Orthorhombic HfWCo2Si2 from first principles

The starting structure is that of VCoSi (Pnma), with V replaced by equal parts of Hf and W in one ordered arrangement.

Method
PBE: plane-wave DFT (Quantum ESPRESSO), gave the structure
PET-OMat-S: machine-learned potential, relaxed for itself

Computing times, on virtual CPUs of a shared server
Method | k-points | One run
PBE (Quantum ESPRESSO) | 8×4×5 | 4.3 min on 8 CPUs
PET-OMat-S | n/a | under 1 s on 1 CPU
One run is the wall time to compute the 12-atom cell from scratch, at fixed geometry with those k-points, plus any analysis of its bands, orbitals and charges, which differs between methods.

The density of states is a broadened average over interpolated bands, and can be 20% or more from the value at the Fermi level itself. The properties listed below are for a state with no moment on Co.

Properties
Property | PBE | PET-OMat-S
Formation energy (eV/atom) | −0.629 | −0.642
Volume per atom (Å³) | 13.43 | 13.44
Bulk modulus (GPa) | n/a | 214
Density of states within 0.4 eV of E_F (states/eV per atom) | 0.52 | n/a

It has no band gap in PBE, and the states at the Fermi level are mainly Co d and W d.

Stability
At 0 K, PET-OMat-S finds no imaginary vibration in a supercell of 48 atoms.

Structure
The crystal is orthorhombic (Pmc21). Its primitive cell in extended XYZ format, in Å:
12
Lattice="3.6846 0 0 0 7.0483 0 0 0 6.2037" pbc="T T T"
Si 1.842 2.497 1.397
Si 1.842 4.552 4.498
Si 0 0.865 4.814
Si 0 6.184 1.712
Co 1.842 4.851 2.208
Co 1.842 2.197 5.31
Co 0 1.299 0.871
Co 0 5.749 3.973
Hf 0 3.019 3.239
Hf 0 4.03 0.137
W 1.842 6.586 6.083
W 1.842 0.463 2.981